Relaxed structures: Sn3Se4S2

Sheets with different numbers of (001) layers were taken from layered Sn3Se4S2, stacked as in the bulk. Indices refer to the conventional cell of the ordered crystal (P-1). On the hexagonal axes of the simpler crystal in which Se and S aren't told apart, (001) is of the type {0001}. Each sheet stands free in vacuum, and its atoms and in-plane lattice relaxed.

Sn3Se4S2 (P-1), relaxed in r2SCAN+D3(BJ) (VASP):
{"group": "P-1", "cell": {"a": 6.528, "b": 6.528, "c": 7.202, "alpha": 90.12, "beta": 116.64, "gamma": 120.0}, "sites": [["S", "2i", 0.1543, 0.9099, 0.2331], ["Se", "2i", 0.1642, 0.7483, 0.7418], ["Se", "2i", 0.4949, 0.4119, 0.7422], ["Sn", "1c", 0, 0.5, 0], ["Sn", "2i", 0.3262, 0.1631, 0.0005]]}

Sn3Se4S2 (P-1), relaxed in PBE+D3(BJ) (GPAW):
{"group": "P-1", "cell": {"a": 6.54, "b": 6.54, "c": 7.034, "alpha": 62.43, "beta": 89.92, "gamma": 60.01}, "sites": [["S", "2i", 0.2517, 0.1617, 0.7562], ["Se", "2i", 0.0886, 0.1562, 0.2702], ["Se", "2i", 0.4208, 0.4865, 0.2698], ["Sn", "1a", 0, 0, 0], ["Sn", "2i", 0.337, 0.3263, 0.999]]}

A sheet of Sn3Se4S2 (P-1), 1 layer, relaxed in r2SCAN+D3(BJ) (VASP):
9
Lattice="6.5199 -0.0007 0 -3.2593 5.6465 0 0 0 16.2205" pbc="T T F"
Se 2.178 3.771 6.517
Se -1.082 5.639 6.517
S 5.426 1.881 6.676
Sn 0 0.039 8.11
Sn 3.26 1.882 8.11
Sn 0 3.725 8.11
S 1.094 1.882 9.544
Se -2.177 3.771 9.704
Se 1.083 5.639 9.704

A sheet of Sn3Se4S2 (P-1), 1 layer, relaxed in PBE+D3(BJ) (GPAW):
9
Lattice="6.5186 -0.0007 0 -3.2587 5.6454 0 0 0 16.2205" pbc="T T F"
Se 2.178 3.771 6.495
Se -1.081 5.638 6.495
S 5.425 1.881 6.657
Sn 0 0.039 8.11
Sn 3.259 1.881 8.11
Sn 0 3.725 8.11
S 1.094 1.882 9.564
Se -2.177 3.771 9.725
Se 1.082 5.637 9.725

A sheet of Sn3Se4S2 (P-1), 2 layers, relaxed in r2SCAN+D3(BJ) (VASP):
18
Lattice="6.5221 -0.0007 0 -3.2605 5.6487 0 0 0 22.1796" pbc="T T F"
Se 2.177 3.769 6.402
Se -1.082 5.641 6.404
S 5.428 1.882 6.563
Sn 0 0.039 7.994
Sn 3.259 1.881 7.997
Sn 0 3.724 7.997
S 1.094 1.883 9.434
Se 4.338 3.773 9.588
Se 1.086 5.636 9.587
Se 2.186 0.035 12.593
Se -1.066 1.899 12.592
S 2.178 3.788 12.746
Sn 3.272 1.947 14.182
Sn 0.013 3.79 14.182
Sn -3.25 5.633 14.186
S -2.156 3.789 15.616
Se 4.354 0.03 15.775
Se 1.095 1.902 15.778

A sheet of Sn3Se4S2 (P-1), 2 layers, relaxed in PBE+D3(BJ) (GPAW):
18
Lattice="6.528 -0.0004 0 -3.2631 5.654 0 0 0 22.1796" pbc="T T F"
Se 2.178 3.774 6.487
Se -1.082 5.648 6.491
S 5.432 1.886 6.652
Sn 0 0.041 8.098
Sn 3.261 1.885 8.104
Sn 0 3.729 8.103
S 1.096 1.887 9.556
Se 4.34 3.779 9.713
Se 1.089 5.641 9.711
Se 2.187 0.036 12.469
Se -1.064 1.898 12.467
S 2.179 3.789 12.623
Sn 3.276 1.948 14.076
Sn 0.014 3.792 14.076
Sn -3.253 5.636 14.082
S -2.157 3.79 15.528
Se 4.358 0.029 15.689
Se 1.097 1.903 15.692
